Computed properties of Ba4BiO6 (R-3c)

The starting structure is a calculated one from the Alexandria database (agm006056567).

r2SCAN: meta-GGA DFT (our DFT code), gave the structure
HSE06: hybrid DFT (our DFT code), relaxed for itself
PBEsol: plane-wave DFT (our DFT code), relaxed for itself

Computing times, on virtual CPUs of a shared AMD EPYC server
Method | k-points | One run
r2SCAN (our DFT code) | 4×4×4 | 85 s on 1 CPU
r2SCAN (VASP) | 4×4×4 | not given
PBEsol (our DFT code) | 4×4×4 | 48 s on 1 CPU
r2SCAN+D3(BJ)-ATM (our DFT code) | 4×4×4 | 56 s on 4 CPUs
HSE06 (our DFT code) | 4×4×4 | 1.7 min on 6 CPUs
One run is the wall time to compute the 22-atom cell from scratch, at fixed geometry with those k-points, plus any analysis of its bands, orbitals and charges, which differs between methods.

A machine-learned potential finds that this structure, once disturbed, distorts and gains at least 7 meV per atom. HSE06 tends to make a metal's bands too wide and its moments too large, so a GGA is often nearer to measurement. The density of states is a broadened average over interpolated bands, and can be 20% or more from the value at the Fermi level itself. The k-mesh alone can make changes of about 3% in the density of states, so its trend here is hardly resolved.

{"space_group": "R-3c (No. 167, hexagonal axes)", "abc_angstrom": [10.595, 10.595, 12.972], "angles": [90, 90, 120], "sites": [["O", "36f", 0.1875, 0.0277, 0.1023], ["Ba", "6a", 0, 0, 0.25], ["Ba", "18e", 0, 0.3597, 0.25], ["Bi", "6b", 0, 0, 0]]}

Formation energy (eV/atom): r2SCAN gives −2.383, HSE06 gives −2.154, PBEsol gives −2.268
Volume per atom (Å³): r2SCAN gives 19.11, HSE06 gives 19.00, PBEsol gives 18.57
Bulk modulus (GPa): HSE06 gives 76, PBEsol gives 77
Density of states within 0.4 eV of E_F (states/eV per atom): r2SCAN gives 0.23, HSE06 gives 0.23, PBEsol gives 0.23
Shear modulus (GPa): HSE06 gives 33, PBEsol gives 33
Debye temperature from elasticity (K): HSE06 gives 275, PBEsol gives 276

It has no band gap in r2SCAN, and the states at the Fermi level are mainly O p and Bi s. It has none in HSE06 either.

At 0 K, PBEsol finds it unstable, with imaginary vibration at the zone centre (down to 235i cm⁻¹).